Relaxed structures: RuPt4Pd

One point defect at a time was put into RuPt4Pd: Pd-on-Ru antisite; Pt-on-Ru antisite; Pd vacancy. The perfect cell has 54 atoms. Its lattice was held, and the atoms relaxed.

A neutral Pd-on-Ru antisite in RuPt4Pd (P4/mmm), 54-atom cell, relaxed in r2SCAN:
{"group": "P4/mmm", "cell": {"a": 8.243, "c": 11.835}, "sites": [["Pd", "1a", 0, 0, 0], ["Pd", "1d", 0.5, 0.5, 0.5], ["Pd", "4k", 0.1665, 0.1665, 0.5], ["Pd", "4o", 0.1665, 0.5, 0.5], ["Pt", "2g", 0, 0, 0.3294], ["Pt", "2h", 0.5, 0.5, 0.1578], ["Pt", "8r", 0.1674, 0.1674, 0.1583], ["Pt", "8r", 0.3333, 0.3333, 0.3307], ["Pt", "8s", 0, 0.3333, 0.3302], ["Pt", "8t", 0.1677, 0.5, 0.1589], ["Ru", "4j", 0.3331, 0.3331, 0], ["Ru", "4l", 0, 0.3431, 0]]}

A neutral Pd-on-Ru antisite in RuPt4Pd (P4/mmm), 54-atom cell, relaxed in PBEsol:
{"group": "P4/mmm", "cell": {"a": 8.204, "c": 11.737}, "sites": [["Pd", "1a", 0, 0, 0], ["Pd", "1d", 0.5, 0.5, 0.5], ["Pd", "4k", 0.1665, 0.1665, 0.5], ["Pd", "4o", 0.1664, 0.5, 0.5], ["Pt", "2g", 0, 0, 0.3301], ["Pt", "2h", 0.5, 0.5, 0.1584], ["Pt", "8r", 0.1674, 0.1674, 0.1591], ["Pt", "8r", 0.3334, 0.3334, 0.3312], ["Pt", "8s", 0, 0.3333, 0.3307], ["Pt", "8t", 0.1675, 0.5, 0.1594], ["Ru", "4j", 0.333, 0.333, 0], ["Ru", "4l", 0, 0.3418, 0]]}

A neutral Pt-on-Ru antisite in RuPt4Pd (P4/mmm), 54-atom cell, relaxed in r2SCAN:
{"group": "P4/mmm", "cell": {"a": 8.243, "c": 11.835}, "sites": [["Pd", "1d", 0.5, 0.5, 0.5], ["Pd", "4k", 0.1665, 0.1665, 0.5], ["Pd", "4o", 0.1667, 0.5, 0.5], ["Pt", "1a", 0, 0, 0], ["Pt", "2g", 0, 0, 0.3296], ["Pt", "2h", 0.5, 0.5, 0.1587], ["Pt", "8r", 0.1677, 0.1677, 0.1581], ["Pt", "8r", 0.333, 0.333, 0.3304], ["Pt", "8s", 0, 0.3333, 0.3303], ["Pt", "8t", 0.1675, 0.5, 0.1588], ["Ru", "4j", 0.3348, 0.3348, 0], ["Ru", "4l", 0, 0.3434, 0]]}

A neutral Pt-on-Ru antisite in RuPt4Pd (P4/mmm), 54-atom cell, relaxed in PBEsol:
{"group": "P4/mmm", "cell": {"a": 8.204, "c": 11.737}, "sites": [["Pd", "1d", 0.5, 0.5, 0.5], ["Pd", "4k", 0.1665, 0.1665, 0.5], ["Pd", "4o", 0.1667, 0.5, 0.5], ["Pt", "1a", 0, 0, 0], ["Pt", "2g", 0, 0, 0.3304], ["Pt", "2h", 0.5, 0.5, 0.1588], ["Pt", "8r", 0.1677, 0.1677, 0.1592], ["Pt", "8r", 0.3332, 0.3332, 0.3309], ["Pt", "8s", 0, 0.3334, 0.3309], ["Pt", "8t", 0.1674, 0.5, 0.1593], ["Ru", "4j", 0.3339, 0.3339, 0], ["Ru", "4l", 0, 0.3417, 0]]}

A neutral Pd vacancy in RuPt4Pd (P4/mmm), 54-atom cell, relaxed in r2SCAN:
{"group": "P4/mmm", "cell": {"a": 8.243, "c": 11.835}, "sites": [["Pd", "4k", 0.3328, 0.3328, 0.5], ["Pd", "4m", 0, 0.3244, 0.5], ["Pt", "2g", 0, 0, 0.1601], ["Pt", "2h", 0.5, 0.5, 0.3295], ["Pt", "8r", 0.1644, 0.1644, 0.3325], ["Pt", "8r", 0.3336, 0.3336, 0.1568], ["Pt", "8s", 0, 0.3325, 0.1596], ["Pt", "8t", 0.1663, 0.5, 0.3318], ["Ru", "1c", 0.5, 0.5, 0], ["Ru", "4j", 0.1653, 0.1653, 0], ["Ru", "4n", 0.1613, 0.5, 0]]}

A neutral Pd vacancy in RuPt4Pd (P4/mmm), 54-atom cell, relaxed in PBEsol:
{"group": "P4/mmm", "cell": {"a": 8.204, "c": 11.737}, "sites": [["Pd", "4k", 0.3327, 0.3327, 0.5], ["Pd", "4m", 0, 0.3252, 0.5], ["Pt", "2g", 0, 0, 0.1601], ["Pt", "2h", 0.5, 0.5, 0.3305], ["Pt", "8r", 0.1643, 0.1643, 0.3329], ["Pt", "8r", 0.3336, 0.3336, 0.1581], ["Pt", "8s", 0, 0.3325, 0.16], ["Pt", "8t", 0.1662, 0.5, 0.3322], ["Ru", "1c", 0.5, 0.5, 0], ["Ru", "4j", 0.1663, 0.1663, 0], ["Ru", "4n", 0.163, 0.5, 0]]}
